Relaxed structures: SiGe3

Biaxial strain was applied to SiGe3 in the (0001) plane. Positive strain is tensile. The atoms and the rest of the lattice relaxed, so that the only stress is the imposed one.

SiGe3 (P3m1), -1.5% biaxial strain in the (0001) plane, relaxed in LDA:
{"group": "P3m1", "cell": {"a": 3.862, "c": 12.938}, "sites": [["Ge", "1a", 0, 0, 0.0965], ["Ge", "1a", 0, 0, 0.5886], ["Ge", "1a", 0, 0, 0.9092], ["Ge", "1b", "1/3", "2/3", 0.3435], ["Ge", "1c", "2/3", "1/3", 0.655], ["Ge", "1c", "2/3", "1/3", 0.8432], ["Si", "1a", 0, 0, 0.4056], ["Si", "1b", "1/3", "2/3", 0.1583]]}

SiGe3 (P3m1), -0.75% biaxial strain in the (0001) plane, relaxed in LDA:
{"group": "P3m1", "cell": {"a": 3.892, "c": 12.904}, "sites": [["Ge", "1a", 0, 0, 0.0968], ["Ge", "1a", 0, 0, 0.589], ["Ge", "1a", 0, 0, 0.9088], ["Ge", "1b", "1/3", "2/3", 0.3439], ["Ge", "1c", "2/3", "1/3", 0.6546], ["Ge", "1c", "2/3", "1/3", 0.8436], ["Si", "1a", 0, 0, 0.4053], ["Si", "1b", "1/3", "2/3", 0.1579]]}

SiGe3 (P3m1), +0.75% biaxial strain in the (0001) plane, relaxed in LDA:
{"group": "P3m1", "cell": {"a": 3.95, "c": 12.838}, "sites": [["Ge", "1a", 0, 0, 0.0974], ["Ge", "1a", 0, 0, 0.5896], ["Ge", "1a", 0, 0, 0.9081], ["Ge", "1b", "1/3", "2/3", 0.3447], ["Ge", "1c", "2/3", "1/3", 0.6538], ["Ge", "1c", "2/3", "1/3", 0.8443], ["Si", "1a", 0, 0, 0.4048], ["Si", "1b", "1/3", "2/3", 0.1573]]}

SiGe3 (P3m1), +1.5% biaxial strain in the (0001) plane, relaxed in LDA:
{"group": "P3m1", "cell": {"a": 3.98, "c": 12.803}, "sites": [["Ge", "1a", 0, 0, 0.0978], ["Ge", "1a", 0, 0, 0.59], ["Ge", "1a", 0, 0, 0.9077], ["Ge", "1b", "1/3", "2/3", 0.345], ["Ge", "1c", "2/3", "1/3", 0.6534], ["Ge", "1c", "2/3", "1/3", 0.8447], ["Si", "1a", 0, 0, 0.4044], ["Si", "1b", "1/3", "2/3", 0.1569]]}

SiGe3 (P3m1), +1.5% biaxial strain in the (0001) plane, other dimensions held, relaxed in LDA:
{"group": "P3m1", "cell": {"a": 3.98, "c": 12.871}, "sites": [["Ge", "1a", 0, 0, 0.0976], ["Ge", "1a", 0, 0, 0.5898], ["Ge", "1a", 0, 0, 0.9079], ["Ge", "1b", "1/3", "2/3", 0.3448], ["Ge", "1c", "2/3", "1/3", 0.6536], ["Ge", "1c", "2/3", "1/3", 0.8445], ["Si", "1a", 0, 0, 0.4047], ["Si", "1b", "1/3", "2/3", 0.1572]]}
